Relaxed structures: BaBiBO4

One point defect at a time was put into BaBiBO4: Bi vacancy; O interstitial. The perfect cell has 42 atoms. Its lattice was held, and the atoms relaxed.

A neutral Bi vacancy in BaBiBO4 (C2/m), 42-atom cell, spin-polarized, relaxed in HSE06:
41
Lattice="1.2605 -5.1532 -6.458 -5.4006 2.5766 -6.5111 6.6611 7.7298 0.0531" pbc="T T T"
O 1.693 5.161 -11.733
Bi 1.385 2.388 -11.401
O -0.008 3.941 -10.588
O -0.046 1.028 -10.493
O 0.399 -1.23 -9.936
O -3.008 -1.416 -8.978
O 3.519 1.308 -9.022
O -2.898 1.444 -8.953
O 3.466 3.939 -9.033
B 3.015 0.106 -8.519
B 3.092 5.154 -8.477
Ba -0.762 5.219 -8.119
O 0.362 2.697 -7.858
Bi 2.342 7.829 -7.914
Ba -0.721 0.133 -7.808
Ba 5.917 2.393 -7.764
Bi 2.308 2.612 -7.769
O 2.06 0.301 -7.552
O 2.127 5.11 -7.522
O -0.391 -2.573 -7.009
O -0.776 7.574 -6.752
O 3.496 2.655 -6.214
O 3.419 7.846 -6.217
O 2.415 -2.627 -5.624
Bi 0.368 -2.532 -5.128
O 0.451 -0.191 -5.138
O 0.484 5.14 -5.115
Ba 3.185 -0.032 -4.982
Ba -3.525 2.58 -4.957
Ba 3.224 5.182 -4.922
B 5.976 2.558 -4.434
B -0.516 -0.052 -4.171
B -0.536 5.021 -4.232
O 5.453 3.733 -3.957
O 5.451 6.533 -3.793
O -0.795 1.125 -3.512
O 2.297 1.239 -2.623
O 2.171 4.067 -2.541
Bi 0.389 2.518 -2.239
B 1.888 0.057 -2.079
O 0.841 -0.028 -1.205

A neutral Bi vacancy in BaBiBO4 (C2/m), 42-atom cell, spin-polarized, relaxed in PBEsol:
41
Lattice="1.2861 -5.1427 -6.3936 -5.1524 2.5714 -6.3762 6.4386 7.7142 -0.0177" pbc="T T T"
O 1.899 5.251 -11.527
Bi 1.698 2.401 -11.209
O 0.049 1.111 -10.46
O 0.194 3.93 -10.467
O 0.368 -1.179 -9.856
O 3.515 1.279 -8.951
O 3.489 3.885 -8.985
O -2.814 -1.44 -8.919
O -2.739 1.418 -8.907
B 3.076 5.117 -8.479
B 2.991 0.1 -8.43
Ba -0.678 5.188 -7.949
Bi 2.097 7.788 -7.89
Ba -0.731 0.08 -7.735
Ba 5.756 2.469 -7.722
Bi 2.208 2.615 -7.689
O 0.228 2.669 -7.654
O 1.986 0.296 -7.503
O 2.074 5.055 -7.532
O -0.416 -2.591 -6.883
O -0.188 7.644 -6.794
O 2.426 -2.523 -6.111
O 3.418 2.614 -6.113
O 3.142 7.773 -6.112
Bi 0.527 -2.543 -5.057
O 0.468 -0.161 -5.069
O 0.594 5.141 -5.008
Ba 3.133 0.049 -4.93
Ba 3.241 5.137 -4.91
Ba -3.07 2.501 -4.763
B 5.911 2.586 -4.377
B -0.506 5.053 -4.186
B -0.52 -0.053 -4.098
O 5.338 3.726 -3.866
O 5.313 6.474 -3.734
O -0.916 1.132 -3.511
O 2.273 1.242 -2.532
O 2.17 4.023 -2.428
B 1.821 0.011 -2.1
Bi 0.462 2.522 -2.001
O 0.734 -0.075 -1.257

A neutral Bi vacancy in BaBiBO4 (C2/m), 42-atom cell, spin-polarized, relaxed in r2SCAN:
41
Lattice="1.2859 -5.1627 -6.4452 -5.3031 2.5813 -6.458 6.589 7.744 0.0128" pbc="T T T"
O 1.799 5.211 -11.677
Bi 1.516 2.413 -11.366
O 0.157 3.957 -10.46
O 0.088 1.087 -10.365
O 0.394 -1.232 -9.957
O -2.956 -1.42 -8.964
O 3.497 1.31 -9.039
O -2.853 1.423 -8.964
O 3.509 3.938 -9.034
B 3.013 0.105 -8.521
B 3.095 5.15 -8.503
Ba -0.747 5.225 -8.027
Bi 2.3 7.844 -7.924
Ba -0.696 0.122 -7.769
Ba 5.864 2.416 -7.782
Bi 2.268 2.628 -7.746
O 0.298 2.689 -7.686
O 2.115 5.088 -7.551
O 2.058 0.28 -7.547
O -0.323 -2.6 -7.024
O -0.793 7.629 -6.683
O 3.491 2.653 -6.191
O 3.417 7.847 -6.231
O 2.504 -2.633 -5.731
Bi 0.481 -2.565 -5.137
O 0.486 -0.211 -5.114
O 0.47 5.15 -5.147
Ba 3.235 -0.012 -5.001
Ba -3.294 2.581 -4.888
Ba 3.247 5.183 -4.927
B 6.003 2.581 -4.395
B -0.507 -0.064 -4.163
B -0.517 5.053 -4.214
O 5.45 3.748 -3.929
O 5.393 6.545 -3.793
O -0.816 1.145 -3.56
O 2.304 1.23 -2.627
O 2.165 4.076 -2.554
Bi 0.389 2.519 -2.235
B 1.864 0.04 -2.118
O 0.808 -0.036 -1.246

A neutral O interstitial in BaBiBO4 (C2/m), 42-atom cell, relaxed in HSE06:
43
Lattice="1.2605 -5.1532 -6.458 -5.4006 2.5766 -6.5111 6.6611 7.7298 0.0531" pbc="T T T"
O 1.659 5.156 -11.623
Bi 1.533 2.577 -11.345
O 0.148 1.182 -10.326
O 0.12 3.926 -10.312
O -2.945 -1.388 -8.97
O 3.663 1.183 -8.981
O -2.937 1.399 -8.97
O 3.68 3.956 -8.973
B 3.166 -0.023 -8.559
B -3.453 2.604 -8.579
B 3.178 5.149 -8.513
Bi 2.293 2.568 -7.966
Bi 2.318 7.744 -7.953
Ba -0.68 5.169 -7.856
Ba -0.777 -0.017 -7.765
Ba 5.866 2.578 -7.7
O 2.1 5.144 -7.668
O 2.153 -0.073 -7.637
O -0.812 -2.567 -6.568
O -0.805 2.555 -6.597
O -0.756 7.739 -6.609
O -2.959 5.163 -6.53
O 3.354 2.57 -6.267
O 3.328 7.735 -6.222
O 2.592 -2.579 -5.518
O 0.371 0 -5.158
O 0.44 5.143 -5.208
Ba -3.325 2.563 -5.05
Ba 3.34 0.006 -5.022
Ba 3.334 5.158 -5.048
Bi 0.274 2.565 -4.913
Bi 0.214 -2.562 -4.837
B -0.665 0.023 -4.256
B 5.995 2.561 -4.251
B -0.596 5.145 -4.312
O -1.1 1.241 -3.781
O 5.44 3.729 -3.801
O -1.08 3.951 -3.834
O 5.441 6.586 -3.758
O 2.411 1.202 -2.618
O 2.382 3.955 -2.631
Bi 1.027 2.568 -1.592
O 0.918 0.087 -1.165

A neutral O interstitial in BaBiBO4 (C2/m), 42-atom cell, relaxed in PBEsol (doubtful: it relaxed to a cell whose proportions differ from the given one's by over 8%):
43
Lattice="1.2861 -5.1427 -6.3936 -5.1524 2.5714 -6.3762 6.4386 7.7142 -0.0177" pbc="T T T"
O 1.794 5.149 -11.486
Bi 1.765 2.571 -11.223
B 0.712 5.12 -10.63
O 0.266 1.188 -10.197
O 0.234 3.903 -10.194
O -2.762 -1.377 -8.852
O 3.622 1.185 -8.909
O 3.643 3.934 -8.922
O -2.768 1.39 -8.84
B 3.116 -0.026 -8.5
B -3.289 2.599 -8.458
B 3.147 5.137 -8.464
Bi 2.143 2.564 -7.92
Bi 2.162 7.723 -7.9
Ba -0.617 5.144 -7.793
Ba -0.692 -0.012 -7.693
Ba 5.724 2.578 -7.687
O 2.1 -0.077 -7.562
O 2.058 5.133 -7.613
O -0.54 2.543 -6.606
O -0.456 7.73 -6.644
O -0.717 -2.559 -6.542
O -2.743 5.146 -6.404
O 3.121 2.56 -6.129
O 3.1 7.731 -6.088
O 2.577 -2.582 -5.439
O 0.468 0.004 -5.083
O 0.541 5.129 -5.147
Ba 3.296 -0.016 -4.975
Ba 3.271 5.155 -5.019
Ba -3.118 2.575 -4.928
Bi 0.499 2.568 -4.853
Bi 0.318 -2.554 -4.782
B -0.558 0.039 -4.154
B -0.5 5.132 -4.236
O 5.296 3.721 -3.804
O -0.968 1.261 -3.658
O -0.966 3.932 -3.74
O 5.306 6.582 -3.731
O 2.293 3.936 -2.653
O 2.317 1.206 -2.647
Bi 0.885 2.558 -1.573
O 0.832 0.089 -1.161

A neutral O interstitial in BaBiBO4 (C2/m), 42-atom cell, relaxed in r2SCAN:
43
Lattice="1.2859 -5.1627 -6.4452 -5.3031 2.5813 -6.458 6.589 7.744 0.0128" pbc="T T T"
O 1.737 5.168 -11.592
Bi 1.64 2.58 -11.322
B 0.668 5.144 -10.729
O 0.223 1.186 -10.287
O 0.198 3.929 -10.277
O 3.663 1.183 -8.978
O 3.685 3.959 -8.978
O -2.872 -1.39 -8.943
O -2.87 1.401 -8.937
B 3.171 -0.025 -8.55
B -3.381 2.608 -8.539
B 3.187 5.157 -8.517
Bi 2.264 2.574 -7.958
Bi 2.288 7.755 -7.948
Ba -0.727 -0.013 -7.75
Ba -0.644 5.172 -7.846
Ba 5.843 2.584 -7.722
O 2.111 5.153 -7.661
O 2.157 -0.074 -7.619
O -0.769 -2.57 -6.57
O -0.727 2.561 -6.596
O -0.68 7.756 -6.613
O -2.859 5.162 -6.47
O 3.325 2.575 -6.24
O 3.303 7.75 -6.203
O 2.572 -2.586 -5.506
O 0.486 5.153 -5.194
O 0.42 0.001 -5.136
Ba 3.341 0.002 -5.019
Ba -3.244 2.573 -5.008
Ba 3.32 5.17 -5.048
Bi 0.363 2.574 -4.9
Bi 0.263 -2.564 -4.825
B -0.548 5.155 -4.287
B -0.615 0.03 -4.226
O 5.407 3.732 -3.823
O -1.023 3.957 -3.8
O 5.409 6.606 -3.77
O -1.037 1.251 -3.742
O 2.386 1.206 -2.625
O 2.359 3.958 -2.634
Bi 0.977 2.571 -1.573
O 0.891 0.083 -1.17
